Relaxed structures: RbMoTeO6

The Mo and Te atoms of RbMoTeO6 were arranged in different patterns on the sites that they share. All patterns used one cell of 18 atoms with 4 of these sites, and the atoms and the lattice relaxed.

RbMoTeO6 (P312), relaxed in PBEsol (VASP):
{"group": "P312", "cell": {"a": 5.348, "c": 6.137}, "sites": [["Mo", "1d", "1/3", "2/3", 0.5], ["O", "6l", 0.0081, 0.4164, 0.6845], ["Rb", "1a", 0, 0, 0], ["Te", "1f", "2/3", "1/3", 0.5]]}

RbMoTeO6 (P-31c), relaxed in PBEsol (VASP):
{"group": "P-31c", "cell": {"a": 5.348, "c": 12.265}, "sites": [["Mo", "2c", "1/3", "2/3", 0.25], ["O", "12i", 0.0081, 0.4164, 0.3423], ["Rb", "2b", 0, 0, 0], ["Te", "2d", "1/3", "2/3", 0.75]]}

RbMoTeO6 (P-31m), spin-polarized, unstable to distortion according to a learned potential, relaxed in PBEsol (VASP):
{"group": "P-31m", "cell": {"a": 5.342, "c": 12.324}, "sites": [["Mo", "2c", "1/3", "2/3", 0], ["O", "6k", 0, 0.3863, 0.5904], ["O", "6k", 0, 0.4127, 0.0881], ["Rb", "2e", 0, 0, 0.2392], ["Te", "2d", "1/3", "2/3", 0.5]]}
